Relaxed structures: Ba2NaOsO6

In Ba2NaOsO6, one Ba atom in 8 was replaced by Rb, Zr or Cs. All runs used one cell of 40 atoms, in which the atoms and the lattice relaxed.

Ba2NaOsO6 (Fm-3m), spin-polarized, relaxed in PBE:
{"group": "Fm-3m", "cell": {"a": 8.356}, "sites": [["Ba", "8c", 0.25, 0.25, 0.25], ["Na", "4b", 0, 0, 0.5], ["O", "24e", 0, 0, 0.2267], ["Os", "4a", 0, 0, 0]]}

Rb substituting for Ba in Ba2NaOsO6 (Fm-3m), 1 in 8, spin-polarized, relaxed in PBE:
{"group": "P-43m", "cell": {"a": 8.374}, "sites": [["Ba", "1b", 0.5, 0.5, 0.5], ["Ba", "3c", 0, 0.5, 0.5], ["Ba", "3d", 0, 0, 0.5], ["Na", "4e", 0.2471, 0.2471, 0.2471], ["O", "12i", 0.0276, 0.2558, 0.7442], ["O", "12i", 0.2527, 0.2527, 0.5216], ["Os", "4e", 0.2522, 0.2522, 0.7478], ["Rb", "1a", 0, 0, 0]]}

Zr substituting for Ba in Ba2NaOsO6 (Fm-3m), 1 in 8, spin-polarized, relaxed in PBE (doubtful: the result may have an error that comes from the set-up or the analysis):
40
Lattice="0.1204 -8.3879 0.0472 0.0198 -0.0472 8.4771 -8.384 0.1204 -0.0198" pbc="T T T"
O -0.008 -6.328 0.07
Na -4.25 0.06 0.082
Os -8.248 -8.176 0.151
O -4.518 -2.333 0.166
O -8.036 -1.659 0.214
O -2.348 -3.944 0.405
O -6.335 -7.667 0.638
Zr -6.504 -5.682 1.217
O -4.824 -4.58 1.847
O -0.208 -8.222 2.016
Ba -2.072 -6.25 2.096
Ba -2.013 -1.97 2.231
Ba -6.196 -1.947 2.245
O -7.814 -4.594 2.301
O -3.885 0.001 2.422
O -1.747 -4.246 3.793
O -8.279 -2.255 3.898
Na -4.156 -4.257 4.143
O -4.079 -1.957 4.179
O -5.975 -0.04 4.174
Na -8.177 -8.265 4.263
Os -8.308 -4.139 4.272
Os -4.098 -0.042 4.295
O -3.907 -6.543 4.456
O -2.205 -0.085 4.544
O 0.031 -6.107 4.612
O -6.461 -4.071 4.595
Ba -6.071 -6.342 6.112
O -0.318 -3.914 6.116
O -4.301 -0.159 6.205
Ba -1.966 -6.344 6.421
Ba -6.267 -2.108 6.388
Ba -2.151 -2.025 6.37
O -3.884 -4.074 6.567
O -7.82 -8.31 6.779
O -6.188 -4.529 8.097
O -3.955 -6.106 8.319
O -1.834 -0.138 8.272
Os -4.146 -4.228 8.428
Na -0.113 -4.047 8.395

Cs substituting for Ba in Ba2NaOsO6 (Fm-3m), 1 in 8, spin-polarized, relaxed in PBE:
{"group": "P-43m", "cell": {"a": 8.398}, "sites": [["Ba", "1b", 0.5, 0.5, 0.5], ["Ba", "3c", 0, 0.5, 0.5], ["Ba", "3d", 0, 0, 0.5], ["Cs", "1a", 0, 0, 0], ["Na", "4e", 0.2466, 0.2466, 0.2466], ["O", "12i", 0.0296, 0.2578, 0.7422], ["O", "12i", 0.254, 0.254, 0.5207], ["Os", "4e", 0.2541, 0.2541, 0.7459]]}
